Relaxed structures: ZrTa4W3C8

Biaxial strain was applied to ZrTa4W3C8 in the (0001) plane. Positive strain is tensile. The atoms and the rest of the lattice relaxed, so that the only stress is the imposed one.

ZrTa4W3C8 (R3m), unstable to distortion according to a learned potential, relaxed in TPSS (VASP):
{"group": "R3m", "cell": {"a": 3.157, "c": 61.616}, "sites": [["C", "3a", 0, 0, 0.064], ["C", "3a", 0, 0, 0.1856], ["C", "3a", 0, 0, 0.3156], ["C", "3a", 0, 0, 0.437], ["C", "3a", 0, 0, 0.5609], ["C", "3a", 0, 0, 0.6906], ["C", "3a", 0, 0, 0.8103], ["C", "3a", 0, 0, 0.936], ["Ta", "3a", 0, 0, 0.0028], ["Ta", "3a", 0, 0, 0.2487], ["Ta", "3a", 0, 0, 0.4981], ["Ta", "3a", 0, 0, 0.8735], ["W", "3a", 0, 0, 0.124], ["W", "3a", 0, 0, 0.3767], ["W", "3a", 0, 0, 0.7505], ["Zr", "3a", 0, 0, 0.6256]]}

ZrTa4W3C8 (R3m), -0.8% biaxial strain in the (0001) plane, relaxed in PBEsol (VASP):
{"group": "R3m", "cell": {"a": 3.111, "c": 61.848}, "sites": [["C", "3a", 0, 0, 0.0641], ["C", "3a", 0, 0, 0.1893], ["C", "3a", 0, 0, 0.3098], ["C", "3a", 0, 0, 0.4389], ["C", "3a", 0, 0, 0.5628], ["C", "3a", 0, 0, 0.6847], ["C", "3a", 0, 0, 0.8141], ["C", "3a", 0, 0, 0.9362], ["Ta", "3a", 0, 0, 0.1263], ["Ta", "3a", 0, 0, 0.5015], ["Ta", "3a", 0, 0, 0.7512], ["Ta", "3a", 0, 0, 0.9977], ["W", "3a", 0, 0, 0.2496], ["W", "3a", 0, 0, 0.6237], ["W", "3a", 0, 0, 0.8755], ["Zr", "3a", 0, 0, 0.3746]]}

ZrTa4W3C8 (R3m), -1.6% biaxial strain in the (0001) plane, relaxed in PBEsol (VASP):
{"group": "R3m", "cell": {"a": 3.086, "c": 62.28}, "sites": [["C", "3a", 0, 0, 0.0637], ["C", "3a", 0, 0, 0.1859], ["C", "3a", 0, 0, 0.3153], ["C", "3a", 0, 0, 0.4372], ["C", "3a", 0, 0, 0.5611], ["C", "3a", 0, 0, 0.6901], ["C", "3a", 0, 0, 0.8108], ["C", "3a", 0, 0, 0.9359], ["Ta", "3a", 0, 0, 0.0022], ["Ta", "3a", 0, 0, 0.2489], ["Ta", "3a", 0, 0, 0.4986], ["Ta", "3a", 0, 0, 0.8737], ["W", "3a", 0, 0, 0.1245], ["W", "3a", 0, 0, 0.3761], ["W", "3a", 0, 0, 0.7505], ["Zr", "3a", 0, 0, 0.6254]]}

ZrTa4W3C8 (R3m), -2.4% biaxial strain in the (0001) plane, relaxed in PBEsol (VASP):
{"group": "R3m", "cell": {"a": 3.061, "c": 62.687}, "sites": [["C", "3a", 0, 0, 0.0637], ["C", "3a", 0, 0, 0.186], ["C", "3a", 0, 0, 0.3152], ["C", "3a", 0, 0, 0.4373], ["C", "3a", 0, 0, 0.5612], ["C", "3a", 0, 0, 0.69], ["C", "3a", 0, 0, 0.8109], ["C", "3a", 0, 0, 0.9359], ["Ta", "3a", 0, 0, 0.0021], ["Ta", "3a", 0, 0, 0.2489], ["Ta", "3a", 0, 0, 0.4987], ["Ta", "3a", 0, 0, 0.8737], ["W", "3a", 0, 0, 0.1246], ["W", "3a", 0, 0, 0.3761], ["W", "3a", 0, 0, 0.7504], ["Zr", "3a", 0, 0, 0.6254]]}

ZrTa4W3C8 (R3m), -2.4% biaxial strain in the (0001) plane, relaxed in TPSS (VASP):
{"group": "R3m", "cell": {"a": 3.081, "c": 63.013}, "sites": [["C", "3a", 0, 0, 0.0641], ["C", "3a", 0, 0, 0.1892], ["C", "3a", 0, 0, 0.3099], ["C", "3a", 0, 0, 0.4389], ["C", "3a", 0, 0, 0.5628], ["C", "3a", 0, 0, 0.6847], ["C", "3a", 0, 0, 0.8141], ["C", "3a", 0, 0, 0.9363], ["Ta", "3a", 0, 0, 0.1263], ["Ta", "3a", 0, 0, 0.5015], ["Ta", "3a", 0, 0, 0.7511], ["Ta", "3a", 0, 0, 0.9977], ["W", "3a", 0, 0, 0.2496], ["W", "3a", 0, 0, 0.6238], ["W", "3a", 0, 0, 0.8755], ["Zr", "3a", 0, 0, 0.3746]]}

ZrTa4W3C8 (R3m), -2.4% biaxial strain in the (0001) plane, other dimensions held, relaxed in PBEsol (VASP):
{"group": "R3m", "cell": {"a": 3.061, "c": 61.376}, "sites": [["C", "3a", 0, 0, 0.0636], ["C", "3a", 0, 0, 0.186], ["C", "3a", 0, 0, 0.3152], ["C", "3a", 0, 0, 0.4372], ["C", "3a", 0, 0, 0.5612], ["C", "3a", 0, 0, 0.69], ["C", "3a", 0, 0, 0.8109], ["C", "3a", 0, 0, 0.936], ["Ta", "3a", 0, 0, 0.0021], ["Ta", "3a", 0, 0, 0.2489], ["Ta", "3a", 0, 0, 0.4986], ["Ta", "3a", 0, 0, 0.8738], ["W", "3a", 0, 0, 0.1246], ["W", "3a", 0, 0, 0.3762], ["W", "3a", 0, 0, 0.7503], ["Zr", "3a", 0, 0, 0.6254]]}
